Relaxed structures: Ba2Pd6CuP

In Ba2Pd6CuP, one Cu atom in 4 was replaced by Zn or Ag. All runs used one cell of 40 atoms, in which the atoms and the lattice relaxed.

Ba2Pd6CuP (R-3m), relaxed in r2SCAN+D3(BJ):
{"group": "R-3m", "cell": {"a": 6.791, "c": 15.176}, "sites": [["Ba", "6c", 0, 0, 0.2078], ["Cu", "3a", 0, 0, 0], ["P", "3b", 0, 0, 0.5], ["Pd", "18h", 0.0627, 0.5314, 0.2803]]}

Ba2Pd6CuP (R-3m), relaxed in HSE06:
{"group": "R-3m", "cell": {"a": 6.863, "c": 15.32}, "sites": [["Ba", "6c", 0, 0, 0.2128], ["Cu", "3a", 0, 0, 0], ["P", "3b", 0, 0, 0.5], ["Pd", "18h", 0.0614, 0.5307, 0.2769]]}

Zn substituting for Cu in Ba2Pd6CuP (R-3m), 1 in 4, relaxed in r2SCAN:
{"group": "R-3m", "cell": {"a": 13.656, "c": 15.364}, "sites": [["Ba", "6c", 0, 0, 0.2125], ["Ba", "18h", 0.0001, 0.5, 0.2084], ["Cu", "9e", 0, 0.5, 0], ["P", "3b", 0, 0, 0.5], ["P", "9d", 0, 0.5, 0.5], ["Pd", "18h", 0.0678, 0.1357, 0.3875], ["Pd", "18h", 0.0993, 0.1986, 0.9472], ["Pd", "36i", 0.0314, 0.2658, 0.7199], ["Zn", "3a", 0, 0, 0]]}

Zn substituting for Cu in Ba2Pd6CuP (R-3m), 1 in 4, relaxed in PBEsol:
{"group": "R-3m", "cell": {"a": 13.578, "c": 15.084}, "sites": [["Ba", "6c", 0, 0, 0.2114], ["Ba", "18h", 0, 0.5, 0.793], ["Cu", "9e", 0, 0.5, 0], ["P", "3b", 0, 0, 0.5], ["P", "9d", 0, 0.5, 0.5], ["Pd", "18h", 0.0676, 0.1352, 0.3868], ["Pd", "18h", 0.0995, 0.199, 0.9478], ["Pd", "36i", 0.032, 0.2661, 0.7191], ["Zn", "3a", 0, 0, 0]]}

Zn substituting for Cu in Ba2Pd6CuP (R-3m), 1 in 4, relaxed in HSE06:
{"group": "R-3m", "cell": {"a": 13.715, "c": 15.41}, "sites": [["Ba", "6c", 0, 0, 0.2168], ["Ba", "18h", 0.0005, 0.5002, 0.2129], ["Cu", "9e", 0, 0.5, 0], ["P", "3b", 0, 0, 0.5], ["P", "9d", 0, 0.5, 0.5], ["Pd", "18h", 0.0683, 0.1367, 0.3909], ["Pd", "18h", 0.0988, 0.1976, 0.9444], ["Pd", "36i", 0.0305, 0.2654, 0.7235], ["Zn", "3a", 0, 0, 0]]}

Ag substituting for Cu in Ba2Pd6CuP (R-3m), 1 in 4, relaxed in r2SCAN:
{"group": "R-3m", "cell": {"a": 13.777, "c": 15.274}, "sites": [["Ag", "3a", 0, 0, 0], ["Ba", "6c", 0, 0, 0.2111], ["Ba", "18h", 0.0012, 0.5006, 0.2085], ["Cu", "9e", 0, 0.5, 0], ["P", "3b", 0, 0, 0.5], ["P", "9d", 0, 0.5, 0.5], ["Pd", "18h", 0.0676, 0.1351, 0.3871], ["Pd", "18h", 0.1029, 0.2058, 0.9467], ["Pd", "36i", 0.03, 0.2626, 0.7202]]}

Ag substituting for Cu in Ba2Pd6CuP (R-3m), 1 in 4, relaxed in PBEsol:
{"group": "R-3m", "cell": {"a": 13.693, "c": 14.998}, "sites": [["Ag", "3a", 0, 0, 0], ["Ba", "6c", 0, 0, 0.2098], ["Ba", "18h", 0.0011, 0.5006, 0.2069], ["Cu", "9e", 0, 0.5, 0], ["P", "3b", 0, 0, 0.5], ["P", "9d", 0, 0.5, 0.5], ["Pd", "18h", 0.0673, 0.1347, 0.3864], ["Pd", "18h", 0.103, 0.206, 0.948], ["Pd", "36i", 0.0306, 0.263, 0.7193]]}

Ag substituting for Cu in Ba2Pd6CuP (R-3m), 1 in 4, relaxed in r2SCAN+D3(BJ):
{"group": "R-3m", "cell": {"a": 13.693, "c": 15.166}, "sites": [["Ag", "3a", 0, 0, 0], ["Ba", "6c", 0, 0, 0.2104], ["Ba", "18h", 0.0012, 0.5006, 0.2079], ["Cu", "9e", 0, 0.5, 0], ["P", "3b", 0, 0, 0.5], ["P", "9d", 0, 0.5, 0.5], ["Pd", "18h", 0.0677, 0.1353, 0.387], ["Pd", "18h", 0.1029, 0.2057, 0.9471], ["Pd", "36i", 0.0298, 0.2625, 0.7201]]}

Ag substituting for Cu in Ba2Pd6CuP (R-3m), 1 in 4, relaxed in HSE06:
{"group": "R-3m", "cell": {"a": 13.842, "c": 15.315}, "sites": [["Ag", "3a", 0, 0, 0], ["Ba", "6c", 0, 0, 0.2149], ["Ba", "18h", 0.0016, 0.5008, 0.213], ["Cu", "9e", 0, 0.5, 0], ["P", "3b", 0, 0, 0.5], ["P", "9d", 0, 0.5, 0.5], ["Pd", "18h", 0.068, 0.1359, 0.3903], ["Pd", "18h", 0.1024, 0.2049, 0.9435], ["Pd", "36i", 0.0292, 0.2621, 0.7239]]}
